Relaxed structures: Ga2AlAsSb2

In Ga2AlAsSb2, a fraction x of the Ga atoms was replaced by In. Every composition used one cell of 12 atoms with 4 of these sites, and the atoms and the lattice relaxed.

Ga2AlAsSb2 (P1), relaxed in r2SCAN (VASP):
12
Lattice="2.5554 4.2403 -5.4144 2.5561 -4.241 -5.4146 -4.4722 -2.1201 -5.4145" pbc="T T T"
Ga 1.141 0 -12.627
As -1.277 -4.241 -12.172
As -1.278 0 -12.172
Ga -1.862 -2.12 -10.942
Sb 2.573 -0.001 -10.388
Al 2 -2.121 -8.909
Al 1.999 2.12 -8.909
Sb -0.656 -2.121 -8.582
Sb -0.657 2.12 -8.582
Ga -1.414 0 -7.213
Ga -4.418 -2.12 -5.528
Sb 0.017 0 -4.973

Ga2AlAsSb2 (P1), relaxed in PBEsol (VASP):
12
Lattice="2.5487 4.2301 -5.4017 2.5488 -4.2302 -5.4018 -4.4609 -2.1151 -5.4021" pbc="T T T"
Ga 1.138 0 -12.599
As -1.274 -4.23 -12.136
As -1.274 0 -12.136
Ga -1.858 -2.115 -10.917
Sb 2.567 0 -10.369
Al 1.993 -2.115 -8.889
Al 1.993 2.115 -8.889
Sb -0.658 -2.115 -8.562
Sb -0.658 2.115 -8.562
Ga -1.41 0 -7.198
Ga -4.406 -2.115 -5.515
Sb 0.018 0 -4.967

InGa3Al2As2Sb4 (P1), relaxed in PBEsol (VASP):
12
Lattice="2.576 4.2835 -5.4607 2.5763 -4.2844 -5.4612 -4.5046 -2.1422 -5.4594" pbc="T T T"
Ga 1.145 -0.005 -12.747
As -1.248 -4.189 -12.335
As -1.262 -0.098 -12.322
Ga -1.869 -2.146 -11.034
Sb 2.469 0.005 -10.471
Al 1.988 -2.139 -8.997
Al 2.026 2.139 -8.988
Sb -0.68 -2.149 -8.645
Sb -0.594 2.149 -8.561
Ga -1.387 0.004 -7.259
Sb 0.031 -0.004 -4.997
In 0.05 0.002 -0.12

InGaAlAsSb2 (P1), relaxed in r2SCAN (VASP):
12
Lattice="2.6212 4.3439 -5.5564 2.6214 -4.3436 -5.5561 -4.5485 -2.1715 -5.5379" pbc="T T T"
Ga 1.227 0.003 -12.939
As -1.212 -4.344 -12.601
As -1.212 -0.001 -12.601
Sb 2.534 -0.001 -10.62
Al 2.041 -2.172 -9.152
Al 2.041 2.171 -9.152
Sb -0.596 -2.17 -8.688
Sb -0.597 2.174 -8.688
Ga -1.394 0.003 -7.382
In 2.676 -0.001 -5.675
Sb -0.087 -0.001 -5.064
In 0.054 -0.001 -0.118

InGaAlAsSb2 (P1), relaxed in PBEsol (VASP):
12
Lattice="2.6115 4.3306 -5.5373 2.6114 -4.3304 -5.5372 -4.5368 -2.1652 -5.5215" pbc="T T T"
Ga 1.22 -0.001 -12.898
As -1.212 -4.329 -12.553
As -1.212 0.001 -12.553
Sb 2.525 0 -10.59
Al 2.031 -2.165 -9.124
Al 2.031 2.165 -9.124
Sb -0.601 -2.166 -8.662
Sb -0.601 2.164 -8.662
Ga -1.391 -0.001 -7.36
In 2.665 0.002 -5.653
Sb -0.087 0 -5.053
In 0.053 0.002 -0.115

In3GaAl2As2Sb4 (P1), relaxed in PBEsol (VASP):
12
Lattice="2.6415 4.3827 -5.5835 2.6416 -4.3831 -5.5839 -4.5961 -2.1917 -5.5712" pbc="T T T"
In 1.235 0.002 -13.012
As -1.224 -4.388 -12.649
Sb 2.632 0.007 -10.584
Al 2.085 -2.193 -9.191
Al 2.037 2.191 -9.202
Sb -0.573 -2.101 -8.808
Sb -0.589 2.098 -8.792
Ga -1.413 -0.005 -7.422
As 3.237 2.198 -7.074
In -4.535 -2.183 -5.689
In 2.658 -0.006 -5.713
Sb -0.108 -0.008 -5.089

In2AlAsSb2 (P1), relaxed in r2SCAN (VASP):
12
Lattice="2.6911 4.4412 -5.6694 2.6913 -4.4411 -5.6692 -4.6643 -2.2204 -5.6479" pbc="T T T"
In 1.269 0.001 -13.197
Sb 2.669 -0.001 -10.73
Al 2.115 -2.221 -9.326
Al 2.115 2.22 -9.326
Sb -0.541 -2.22 -8.999
Sb -0.541 2.221 -8.999
In -1.423 0.001 -7.528
As 3.306 -2.22 -7.178
As 3.306 2.221 -7.179
In 2.712 0 -5.803
Sb -0.023 -0.001 -5.061
In 0.02 0 -0.134

In2AlAsSb2 (P1), relaxed in PBEsol (VASP):
12
Lattice="2.6791 4.4255 -5.6455 2.679 -4.4257 -5.6456 -4.6481 -2.2129 -5.6266" pbc="T T T"
In 1.259 0 -13.145
Sb 2.655 0 -10.692
Al 2.104 -2.213 -9.291
Al 2.105 2.213 -9.291
Sb -0.546 -2.213 -8.962
Sb -0.545 2.213 -8.962
In -1.42 0 -7.499
As 3.293 -2.213 -7.14
As 3.293 2.212 -7.14
In 2.699 0 -5.776
Sb -0.024 0 -5.047
In 0.02 0 -0.131
